Crystal record: Ti2Nb3CN4 (Immm)

The starting structure is that of NbN (Fm-3m), with 2/5 of the Nb replaced by Ti and 1/5 of the N replaced by C in one ordered arrangement.

Method
We optimised the atoms and lattice with plane-wave PBEsol in VASP, keeping the symmetry. For comparison we relaxed it with the machine-learned potential PET-OMAD-S.

Computing times, on virtual CPUs of a shared server
Method | k-points | One run
PBEsol (VASP) | 10×10×10 | 4.1 min on 2 CPUs
PET-OMAD-S | n/a | under 1 s on 1 CPU
One run is the wall time to compute the 10-atom cell from scratch, at fixed geometry with those k-points, plus any analysis of its bands, orbitals and charges, which differs between methods.

The density of states is a broadened average over interpolated bands, and can be 20% or more from the value at the Fermi level itself. The formation energy's elemental references include diamond-cubic C. The k-mesh alone can make changes of about 3% in the density of states, so its trend here is hardly resolved.

Structure
data_Ti2Nb3CN4
_symmetry_space_group_name_H-M 'Immm'
_symmetry_Int_Tables_number 71
_cell_length_a 3.048
_cell_length_b 4.321
_cell_length_c 15.4
_cell_angle_alpha 90
_cell_angle_beta 90
_cell_angle_gamma 90
loop_
_atom_site_label
_atom_site_fract_x
_atom_site_fract_y
_atom_site_fract_z
C1 0 0 0
N1 0 0 0.1937
N2 0 0 0.3985
Ti1 0.5 0 0.096
Nb1 0 0.5 0.2038
Nb2 0 0.5 0

Properties
Property | PBEsol | PET-OMAD-S
Formation energy (eV/atom) | −1.369 | −1.361
Volume per atom (Å³) | 10.14 | 10.16
Bulk modulus (GPa) | n/a | 279
Density of states at E_F (states/eV per atom) | 0.42 | n/a

It has no band gap in PBEsol, and the states at the Fermi level are mainly Nb d and Ti d.

Stability
At 0 K, PET-OMAD-S finds it unstable, with imaginary vibration in a supercell of 80 atoms (down to 109i cm⁻¹).